Ti2WRu3 (P4/mmm)

Ti2WRu3 was derived from Ti2NbRu3 (P4/mmm; itself made from TiRu by substitution) by replacing Nb by W.

PBEsol: plane-wave DFT, gave the structure
PET-OMat-S: machine-learned potential, relaxed for itself

Computing times, on virtual CPUs of a shared Intel Xeon (Granite Rapids) server
Method | k-points | One run
PBEsol | 13×13×4 | 56 s on 1 CPU
r2SCAN | 13×13×4 | 81 s on 1 CPU
PET-OMat-S | n/a | under 1 s on 1 CPU
One run is the wall time to compute the 6-atom cell from scratch, at fixed geometry with those k-points, plus any analysis of its bands, orbitals and charges, which differs between methods.

A machine-learned potential finds that this structure, once disturbed, distorts and gains at least 9 meV per atom. The plasma energy is the unscreened one, from the bands' slopes on the Fermi surface, which was sampled on a fine grid of its own, and not on the k-mesh. It is not the plasmon's energy, which is shifted by transitions between bands. Among metals that have been measured, Drude fits to optical data mostly come within 10% of such values for simple and noble metals. They are up to about 40% lower for transition metals and their compounds, and lower still for strongly correlated ones. The mean over directions is a root mean square. Spin-orbit coupling can matter with W: in tests on metals with 5d elements, it lowered the plasma energy by 5% typically and 17% at most. The product ρλ of resistivity and mean free path follows from the Fermi surface alone, which was sampled on a fine grid of its own, and not on the k-mesh. It assumes one mean free path λ for all electrons, and gives neither ρ nor λ by itself. The smaller it is, the less resistivity a thin film's or wire's surfaces add. As a guide to real films it is rough: among metals that have been measured, fits to resistivity against thickness match it for some, and are larger for most, at times tenfold. The mean over directions is a harmonic one. Spin-orbit coupling can matter with W: in tests on W and Pt, it raised ρλ by 10 to 25%.

{"space_group": "P4/mmm (No. 123)", "abc_angstrom": [2.99, 2.99, 9.56], "angles": [90, 90, 90], "sites": [["Ti", "2g", 0, 0, 0.1617], ["W", "1b", 0, 0, 0.5], ["Ru", "1c", 0.5, 0.5, 0], ["Ru", "2h", 0.5, 0.5, 0.319]]}

Property | Method and value
Formation energy (eV/atom) | PBEsol gives −0.420, PET-OMat-S gives −0.420
Volume per atom (Å³) | PBEsol gives 14.24, PET-OMat-S gives 14.72
Drude plasma energy (mean over directions), in eV | PBEsol gives 4.89
Resistivity times mean free path, ρλ (mean over directions), in 10⁻¹⁶ Ω m² | PBEsol gives 9.9

It has no band gap in PBEsol, and the states at the Fermi level are mainly Ru d and W d.

At 0 K, PBEsol finds no imaginary vibration at the zone centre, though PET-OMat-S finds it unstable, with imaginary vibration in a supercell of 24 atoms (down to 64i cm⁻¹).